Relaxed structures: AlB3N3As

In AlB3N3As, every As atom was replaced by P or Sb. Each began in the structure of AlB3N3As, and the atoms and the lattice relaxed within its symmetry.

AlB3N3As (R3m), relaxed in AM05 (VASP):
{"group": "R3m", "cell": {"a": 2.883, "c": 29.465}, "sites": [["Al", "3a", 0, 0, 0.2637], ["As", "3a", 0, 0, 0.1808], ["B", "3a", 0, 0, 0.0071], ["B", "3a", 0, 0, 0.4794], ["B", "3a", 0, 0, 0.7435], ["N", "3a", 0, 0, 0.4278], ["N", "3a", 0, 0, 0.6919], ["N", "3a", 0, 0, 0.9558]]}

AlB3N3As (R3m), relaxed in MS-PBEl (VASP):
{"group": "R3m", "cell": {"a": 2.903, "c": 29.555}, "sites": [["Al", "3a", 0, 0, 0.7363], ["As", "3a", 0, 0, 0.8193], ["B", "3a", 0, 0, 0.2566], ["B", "3a", 0, 0, 0.5203], ["B", "3a", 0, 0, 0.9931], ["N", "3a", 0, 0, 0.0445], ["N", "3a", 0, 0, 0.3081], ["N", "3a", 0, 0, 0.572]]}

AlB3N3P (R3m), relaxed in PBEsol (our DFT code):
{"group": "R3m", "cell": {"a": 2.852, "c": 28.839}, "sites": [["Al", "3a", 0, 0, 0.7387], ["B", "3a", 0, 0, 0.2553], ["B", "3a", 0, 0, 0.5172], ["B", "3a", 0, 0, 0.9932], ["N", "3a", 0, 0, 0.0458], ["N", "3a", 0, 0, 0.3082], ["N", "3a", 0, 0, 0.5708], ["P", "3a", 0, 0, 0.8208]]}

AlB3N3P (R3m), relaxed in AM05 (VASP):
{"group": "R3m", "cell": {"a": 2.848, "c": 28.856}, "sites": [["Al", "3a", 0, 0, 0.2613], ["B", "3a", 0, 0, 0.0068], ["B", "3a", 0, 0, 0.4827], ["B", "3a", 0, 0, 0.7447], ["N", "3a", 0, 0, 0.4292], ["N", "3a", 0, 0, 0.6918], ["N", "3a", 0, 0, 0.9542], ["P", "3a", 0, 0, 0.1793]]}

AlB3N3P (R3m), relaxed in MS-PBEl (VASP):
{"group": "R3m", "cell": {"a": 2.881, "c": 28.814}, "sites": [["Al", "3a", 0, 0, 0.2612], ["B", "3a", 0, 0, 0.0066], ["B", "3a", 0, 0, 0.4838], ["B", "3a", 0, 0, 0.7449], ["N", "3a", 0, 0, 0.4295], ["N", "3a", 0, 0, 0.6917], ["N", "3a", 0, 0, 0.9535], ["P", "3a", 0, 0, 0.1787]]}

AlB3N3P (R3m), relaxed in HSE06 (our DFT code):
{"group": "R3m", "cell": {"a": 2.863, "c": 28.622}, "sites": [["Al", "3a", 0, 0, 0.2614], ["B", "3a", 0, 0, 0.0067], ["B", "3a", 0, 0, 0.4837], ["B", "3a", 0, 0, 0.745], ["N", "3a", 0, 0, 0.4294], ["N", "3a", 0, 0, 0.6916], ["N", "3a", 0, 0, 0.9535], ["P", "3a", 0, 0, 0.1787]]}

AlB3N3Sb (R3m), unstable to distortion according to a learned potential, relaxed in PBEsol (our DFT code):
{"group": "R3m", "cell": {"a": 2.811, "c": 34.394}, "sites": [["Al", "3a", 0, 0, 0.2753], ["B", "3a", 0, 0, 0.0094], ["B", "3a", 0, 0, 0.4612], ["B", "3a", 0, 0, 0.7359], ["N", "3a", 0, 0, 0.4183], ["N", "3a", 0, 0, 0.6922], ["N", "3a", 0, 0, 0.9661], ["Sb", "3a", 0, 0, 0.1915]]}

AlB3N3Sb (R3m), unstable to distortion according to a learned potential, relaxed in AM05 (VASP):
{"group": "R3m", "cell": {"a": 2.819, "c": 34.109}, "sites": [["Al", "3a", 0, 0, 0.725], ["B", "3a", 0, 0, 0.2632], ["B", "3a", 0, 0, 0.5374], ["B", "3a", 0, 0, 0.9902], ["N", "3a", 0, 0, 0.0338], ["N", "3a", 0, 0, 0.3073], ["N", "3a", 0, 0, 0.5806], ["Sb", "3a", 0, 0, 0.8126]]}

AlB3N3Sb (R3m), unstable to distortion according to a learned potential, relaxed in MS-PBEl (VASP):
{"group": "R3m", "cell": {"a": 2.828, "c": 34.899}, "sites": [["Al", "3a", 0, 0, 0.276], ["B", "3a", 0, 0, 0.0091], ["B", "3a", 0, 0, 0.4597], ["B", "3a", 0, 0, 0.7351], ["N", "3a", 0, 0, 0.4174], ["N", "3a", 0, 0, 0.6918], ["N", "3a", 0, 0, 0.9662], ["Sb", "3a", 0, 0, 0.1948]]}

AlB3N3Sb (R3m), unstable to distortion according to a learned potential, relaxed in HSE06 (our DFT code):
{"group": "R3m", "cell": {"a": 2.813, "c": 34.236}, "sites": [["Al", "3a", 0, 0, 0.7245], ["B", "3a", 0, 0, 0.2639], ["B", "3a", 0, 0, 0.5385], ["B", "3a", 0, 0, 0.9905], ["N", "3a", 0, 0, 0.0339], ["N", "3a", 0, 0, 0.3077], ["N", "3a", 0, 0, 0.5814], ["Sb", "3a", 0, 0, 0.8096]]}

AlB3N3Sb (R3m), held on the lattice of AlB3N3As, relaxed in r2SCAN (our DFT code):
{"group": "R3m", "cell": {"a": 2.9, "c": 29.35}, "sites": [["Al", "3a", 0, 0, 0.7316], ["B", "3a", 0, 0, 0.2587], ["B", "3a", 0, 0, 0.5261], ["B", "3a", 0, 0, 0.9924], ["N", "3a", 0, 0, 0.0421], ["N", "3a", 0, 0, 0.3086], ["N", "3a", 0, 0, 0.5756], ["Sb", "3a", 0, 0, 0.8149]]}

AlB3N3Sb (R3m), held on the lattice of AlB3N3As, relaxed in PBEsol (our DFT code):
{"group": "R3m", "cell": {"a": 2.884, "c": 29.435}, "sites": [["Al", "3a", 0, 0, 0.7317], ["B", "3a", 0, 0, 0.2587], ["B", "3a", 0, 0, 0.5265], ["B", "3a", 0, 0, 0.992], ["N", "3a", 0, 0, 0.0418], ["N", "3a", 0, 0, 0.3086], ["N", "3a", 0, 0, 0.5759], ["Sb", "3a", 0, 0, 0.8147]]}

AlB3N3Sb (R3m), held on the lattice of AlB3N3As, relaxed in AM05 (VASP):
{"group": "R3m", "cell": {"a": 2.883, "c": 29.464}, "sites": [["Al", "3a", 0, 0, 0.2685], ["B", "3a", 0, 0, 0.008], ["B", "3a", 0, 0, 0.4732], ["B", "3a", 0, 0, 0.7413], ["N", "3a", 0, 0, 0.4238], ["N", "3a", 0, 0, 0.6913], ["N", "3a", 0, 0, 0.9583], ["Sb", "3a", 0, 0, 0.1856]]}

AlB3N3Sb (R3m), held on the lattice of AlB3N3As, relaxed in MS-PBEl (VASP):
{"group": "R3m", "cell": {"a": 2.903, "c": 29.553}, "sites": [["Al", "3a", 0, 0, 0.2685], ["B", "3a", 0, 0, 0.0078], ["B", "3a", 0, 0, 0.4734], ["B", "3a", 0, 0, 0.7412], ["N", "3a", 0, 0, 0.424], ["N", "3a", 0, 0, 0.6914], ["N", "3a", 0, 0, 0.9581], ["Sb", "3a", 0, 0, 0.1856]]}

AlB3N3Sb (R3m), held on the lattice of AlB3N3As, relaxed in HSE06 (our DFT code):
{"group": "R3m", "cell": {"a": 2.902, "c": 29.16}, "sites": [["Al", "3a", 0, 0, 0.2685], ["B", "3a", 0, 0, 0.0079], ["B", "3a", 0, 0, 0.4741], ["B", "3a", 0, 0, 0.7415], ["N", "3a", 0, 0, 0.4243], ["N", "3a", 0, 0, 0.6913], ["N", "3a", 0, 0, 0.9578], ["Sb", "3a", 0, 0, 0.1846]]}
